Crystal record: TaW5N6 (P3m1)

This crystal was modelled from TaNb5N6 (P3m1; itself made from NbN by substitution) by replacing Nb by W.

We optimised the atoms and lattice with plane-wave r2SCAN in VASP, keeping the symmetry. For comparison we relaxed it with PBE (Quantum ESPRESSO) and the machine-learned potential MACE-MPA-0.

Computing times, on virtual CPUs of a shared server
Method | k-points | One run
r2SCAN (VASP) | 12×12×2 | not given
r2SCAN (GPAW) | 12×12×2 | 6 min on 8 CPUs
PBE (Quantum ESPRESSO) | 12×12×2 | not given
SCAN (VASP) | 12×12×2 | not given
MACE-MPA-0 | n/a | under 1 s on 1 CPU
One run is the wall time to compute the 12-atom cell from scratch, at fixed geometry with those k-points, plus any analysis of its bands, orbitals and charges, which differs between methods.

The density of states is a broadened average over interpolated bands, and can be 20% or more from the value at the Fermi level itself.

The crystal is trigonal (P3m1). Its primitive cell in POSCAR format:
TaW5N6
1.0
2.9428 0 0
-1.4714 2.5485 0
0 0 19.1373
N W Ta
6 5 1
Direct
0.3333 0.6667 0.1155
0.6667 0.3333 0.2832
0.3333 0.6667 0.4494
0.6667 0.3333 0.6165
0.3333 0.6667 0.7834
0.6667 0.3333 0.9483
0.6667 0.3333 0.1791
0.3333 0.6667 0.3456
0.6667 0.3333 0.5123
0.3333 0.6667 0.6793
0.6667 0.3333 0.8458
0.3333 0.6667 0.0116

Property | r2SCAN | PBE | MACE-MPA-0
Formation energy (eV/atom) | −0.238 | −0.174 | −0.253
Volume per atom (Å³) | 11.96 | 12.07 | 11.92
Bulk modulus (GPa) | n/a | n/a | 184
Density of states within 0.4 eV of E_F (states/eV per atom) | 0.65 | 0.69 | n/a

It has no band gap in r2SCAN, and the states at the Fermi level are mainly W d.

At 0 K, MACE-MPA-0 finds no imaginary vibration in a supercell of 48 atoms.